Relaxed structures: AlFeCo2

The amount of Mo in AlFeCo2 was varied, by putting it in place of one Fe atom in cells of 32 and 16 atoms. In each cell the atoms and the lattice relaxed.

AlFeCo2 (P4/mmm), spin-polarized, relaxed in PBEsol (GPAW):
{"group": "P4/mmm", "cell": {"a": 3.955, "c": 2.87}, "sites": [["Al", "1c", 0.5, 0.5, 0], ["Co", "2e", 0, 0.5, 0.5], ["Fe", "1a", 0, 0, 0]]}

Mo substituting for Fe in AlFeCo2 (P4/mmm), 12.5% Mo, spin-polarized, relaxed in PBEsol (GPAW):
{"group": "I4/mmm", "cell": {"a": 7.969, "c": 11.467}, "sites": [["Al", "8f", 0.25, 0.25, 0.25], ["Al", "8h", 0.2469, 0.2469, 0.5], ["Co", "16n", 0, 0.2501, 0.3741], ["Co", "16n", 0, 0.2527, 0.1253], ["Fe", "2b", 0, 0, 0.5], ["Fe", "4c", 0, 0.5, 0], ["Fe", "4d", 0, 0.5, 0.25], ["Fe", "4e", 0, 0, 0.251], ["Mo", "2a", 0, 0, 0]]}

Mo substituting for Fe in AlFeCo2 (P4/mmm), 25% Mo, spin-polarized, relaxed in PBEsol (GPAW) (doubtful):
{"group": "I4/mmm", "cell": {"a": 8.029, "c": 5.71}, "sites": [["Al", "8h", 0.2478, 0.2478, 0.5], ["Co", "16n", 0, 0.253, 0.2503], ["Fe", "2b", 0, 0, 0.5], ["Fe", "4c", 0, 0.5, 0], ["Mo", "2a", 0, 0, 0]]}
